Crystal record: Ta2Nb2CN3 (Cm)

The starting structure is that of NbN (P6_3mc), with 1/2 of the Nb replaced by Ta and 1/4 of the N replaced by C in one ordered arrangement.

Method
Structure relaxed by PBEsol in the program Quantum ESPRESSO. Also run on that structure: LAK (VASP).

Computing times, on virtual CPUs of a shared server
Method | k-points | One run
PBEsol (Quantum ESPRESSO) | 12×8×12 | 2.7 min on 16 CPUs
LAK (VASP) | 12×8×12 | not given
One run is the wall time to compute the 8-atom cell from scratch, at fixed geometry with those k-points, plus any analysis of its bands, orbitals and charges, which differs between methods.

A machine-learned potential finds that this structure, once disturbed, distorts and gains at least 276 meV per atom. The density of states is a broadened average over interpolated bands, and can be 20% or more from the value at the Fermi level itself. The formation energy's elemental references include diamond-cubic C.

Structure
The crystal is monoclinic (Cm). Its primitive cell in POSCAR format:
Ta2Nb2CN3
1.0
0 3.1825 0
-2.3372 0 4.9726
6.5699 -1.5912 0.0334
C N Nb Ta
1 3 2 2
Direct
0.0686 0.7368 0.1373
0.3184 0.6415 0.6368
0.8232 0.1645 0.6464
0.5693 0.2381 0.1387
0.4864 0.8218 0.9727
0.2386 0.9057 0.4771
0.9894 0.3205 0.9788
0.7361 0.401 0.4722

Properties
Property | Method and value
Formation energy (eV/atom) | PBEsol gives −0.677
Volume per atom (Å³) | PBEsol gives 13.03
Density of states at E_F (states/eV per atom) | PBEsol gives 0.35, LAK gives 0.28

It has no band gap in PBEsol, and the states at the Fermi level are mainly Nb d and Ta d. Local-orbital LDA in the program SIESTA disagrees on the formation energy, giving −0.977 eV/atom. The machine-learned potential MACE-MPA-0 has no result, as it relaxes the parent to another structure.